Hf5Zr2NbN8 (Pm)

The starting structure is that of HfN (Fm-3m), with 1/4 of the Hf replaced by Zr and 1/8 of the Hf replaced by Nb in one ordered arrangement.

Method
Structure relaxed by PBEsol in the program VASP. Relaxed separately: the machine-learned potential PET-OMAD-S.

Computing times, on virtual CPUs of a shared server
Method | k-points | One run
PBEsol (VASP) | 5×10×4 | 3.7 min on 6 CPUs
r2SCAN (VASP) | 5×10×4 | 2.8 min on 16 CPUs
PET-OMAD-S | n/a | under 1 s on 1 CPU
One run is the wall time to compute the 16-atom cell from scratch, at fixed geometry with those k-points, plus any analysis of its bands, orbitals and charges, which differs between methods.

The density of states is a broadened average over interpolated bands, and can be 20% or more from the value at the Fermi level itself. The k-mesh alone can make changes of about 3% in the density of states, so its trend here is hardly resolved.

Properties
Method | Formation energy (eV/atom) | Bulk modulus (GPa) | Density of states within 0.4 eV of E_F (states/eV per atom)
PBEsol | −1.892 | n/a | 0.30
PET-OMAD-S | −1.859 | 260 | n/a

Stability
At 0 K, PET-OMAD-S finds it unstable, with imaginary vibration in a supercell of 32 atoms (down to 160i cm⁻¹).

Structure
The crystal is monoclinic (Pm). Its primitive cell in POSCAR format:
Hf5Zr2NbN8
1.0
6.3541 0 0.0029
0 3.18 0
-3.173 0 8.9855
N Zr Nb Hf
8 2 1 5
Direct
0.1301 0 0.2468
0.5057 0.5 0.4995
0.8682 0 0.7492
0.2525 0.5 0.0042
0.6193 0 0.2511
0.9912 0.5 0.4987
0.3834 0 0.7533
0.7496 0.5 0.9974
0.1267 0.5 0.7497
0.2421 0 0.4967
0.877 0.5 0.25
0.9984 0 0.0028
0.374 0.5 0.2508
0.7524 0 0.4965
0.506 0 0.004
0.6235 0.5 0.7495